Relaxed structures: CuInTe2

In CuInTe2, one In atom in 8 was replaced by Sr or Lu. All runs used one cell of 32 atoms, in which the atoms and the lattice relaxed.

Sr substituting for In in CuInTe2 (I-42d), 1 in 8, relaxed in r2SCAN (doubtful: the k-mesh, or the interpolation on it, may be too coarse):
{"group": "I-4", "cell": {"a": 8.898, "c": 25.092}, "sites": [["Cu", "4e", 0, 0, 0.2517], ["Cu", "4f", 0, 0.5, 0.5062], ["Cu", "8g", 0.2415, 0.2557, 0.1224], ["In", "2a", 0, 0, 0], ["In", "2b", 0, 0, 0.5], ["In", "2c", 0, 0.5, 0.25], ["In", "8g", 0.2407, 0.2516, 0.3765], ["Sr", "2d", 0, 0.5, 0.75], ["Te", "8g", 0.0145, 0.7387, 0.9354], ["Te", "8g", 0.0151, 0.2333, 0.188], ["Te", "8g", 0.0178, 0.2141, 0.6786], ["Te", "8g", 0.0178, 0.7255, 0.4424]]}

Sr substituting for In in CuInTe2 (I-42d), 1 in 8, relaxed in PBEsol (doubtful: the k-mesh, or the interpolation on it, may be too coarse):
{"group": "I-4", "cell": {"a": 8.83, "c": 24.789}, "sites": [["Cu", "4e", 0, 0, 0.2511], ["Cu", "4f", 0, 0.5, 0.5063], ["Cu", "8g", 0.2414, 0.2557, 0.1226], ["In", "2a", 0, 0, 0], ["In", "2b", 0, 0, 0.5], ["In", "2c", 0, 0.5, 0.25], ["In", "8g", 0.2407, 0.2517, 0.3764], ["Sr", "2d", 0, 0.5, 0.75], ["Te", "8g", 0.0162, 0.737, 0.9352], ["Te", "8g", 0.017, 0.2316, 0.188], ["Te", "8g", 0.0193, 0.2125, 0.6789], ["Te", "8g", 0.0197, 0.724, 0.4424]]}

Sr substituting for In in CuInTe2 (I-42d), 1 in 8, relaxed in r2SCAN+SOC (doubtful: the k-mesh, or the interpolation on it, may be too coarse):
{"group": "I-4", "cell": {"a": 8.893, "c": 25.142}, "sites": [["Cu", "4e", 0, 0, 0.2515], ["Cu", "4f", 0, 0.5, 0.5062], ["Cu", "8g", 0.2419, 0.2556, 0.1224], ["In", "2a", 0, 0, 0], ["In", "2b", 0, 0, 0.5], ["In", "2c", 0, 0.5, 0.25], ["In", "8g", 0.2407, 0.2517, 0.3765], ["Sr", "2d", 0, 0.5, 0.75], ["Te", "8g", 0.0145, 0.7386, 0.9355], ["Te", "8g", 0.0153, 0.2335, 0.1879], ["Te", "8g", 0.0178, 0.2138, 0.6787], ["Te", "8g", 0.018, 0.7255, 0.4423]]}

Sr substituting for In in CuInTe2 (I-42d), 1 in 8, relaxed in HSE06:
{"group": "I-4", "cell": {"a": 8.832, "c": 25.645}, "sites": [["Cu", "4e", 0, 0, 0.2512], ["Cu", "4f", 0, 0.5, 0.5068], ["Cu", "8g", 0.2418, 0.2571, 0.1221], ["In", "2a", 0, 0, 0], ["In", "2b", 0, 0, 0.5], ["In", "2c", 0, 0.5, 0.25], ["In", "8g", 0.2402, 0.2523, 0.3768], ["Sr", "2d", 0, 0.5, 0.75], ["Te", "8g", 0.0124, 0.7414, 0.9354], ["Te", "8g", 0.0127, 0.2365, 0.1877], ["Te", "8g", 0.0152, 0.7268, 0.4427], ["Te", "8g", 0.0161, 0.2139, 0.678]]}

Lu substituting for In in CuInTe2 (I-42d), 1 in 8, relaxed in r2SCAN (doubtful: the k-mesh, or the interpolation on it, may be too coarse):
{"group": "I-4", "cell": {"a": 8.875, "c": 24.872}, "sites": [["Cu", "4e", 0, 0, 0.2496], ["Cu", "4f", 0, 0.5, 0.5016], ["Cu", "8g", 0.2481, 0.2513, 0.1243], ["In", "2a", 0, 0, 0], ["In", "2b", 0, 0, 0.5], ["In", "2c", 0, 0.5, 0.25], ["In", "8g", 0.2469, 0.2526, 0.3759], ["Lu", "2d", 0, 0.5, 0.75], ["Te", "8g", 0.0141, 0.2296, 0.6857], ["Te", "8g", 0.0155, 0.735, 0.937], ["Te", "8g", 0.0168, 0.2341, 0.1875], ["Te", "8g", 0.0174, 0.7317, 0.4389]]}

Lu substituting for In in CuInTe2 (I-42d), 1 in 8, relaxed in PBEsol (doubtful: the k-mesh, or the interpolation on it, may be too coarse):
{"group": "I-4", "cell": {"a": 8.812, "c": 24.571}, "sites": [["Cu", "4e", 0, 0, 0.2495], ["Cu", "4f", 0, 0.5, 0.5016], ["Cu", "8g", 0.2488, 0.7489, 0.3756], ["In", "2a", 0, 0, 0], ["In", "2b", 0, 0, 0.5], ["In", "2c", 0, 0.5, 0.25], ["In", "8g", 0.247, 0.2529, 0.3758], ["Lu", "2d", 0, 0.5, 0.75], ["Te", "8g", 0.0156, 0.2281, 0.6859], ["Te", "8g", 0.0171, 0.7332, 0.9369], ["Te", "8g", 0.0189, 0.2324, 0.1875], ["Te", "8g", 0.0192, 0.7301, 0.4388]]}

Lu substituting for In in CuInTe2 (I-42d), 1 in 8, relaxed in r2SCAN+SOC (doubtful: the k-mesh, or the interpolation on it, may be too coarse):
{"group": "I-4", "cell": {"a": 8.877, "c": 24.871}, "sites": [["Cu", "4e", 0, 0, 0.2495], ["Cu", "4f", 0, 0.5, 0.5015], ["Cu", "8g", 0.2483, 0.2512, 0.1243], ["In", "2a", 0, 0, 0], ["In", "2b", 0, 0, 0.5], ["In", "2c", 0, 0.5, 0.25], ["In", "8g", 0.247, 0.2525, 0.3759], ["Lu", "2d", 0, 0.5, 0.75], ["Te", "8g", 0.0142, 0.2297, 0.6858], ["Te", "8g", 0.0156, 0.7349, 0.937], ["Te", "8g", 0.0169, 0.2341, 0.1875], ["Te", "8g", 0.0174, 0.7318, 0.4388]]}

Lu substituting for In in CuInTe2 (I-42d), 1 in 8, relaxed in HSE06:
{"group": "I-4", "cell": {"a": 8.861, "c": 25.173}, "sites": [["Cu", "4e", 0, 0, 0.2496], ["Cu", "4f", 0, 0.5, 0.502], ["Cu", "8g", 0.2473, 0.2521, 0.1241], ["In", "2a", 0, 0, 0], ["In", "2b", 0, 0, 0.5], ["In", "2c", 0, 0.5, 0.25], ["In", "8g", 0.247, 0.2526, 0.3761], ["Lu", "2d", 0, 0.5, 0.75], ["Te", "8g", 0.0122, 0.2305, 0.6849], ["Te", "8g", 0.0134, 0.7378, 0.937], ["Te", "8g", 0.014, 0.2366, 0.1875], ["Te", "8g", 0.0145, 0.7337, 0.4391]]}
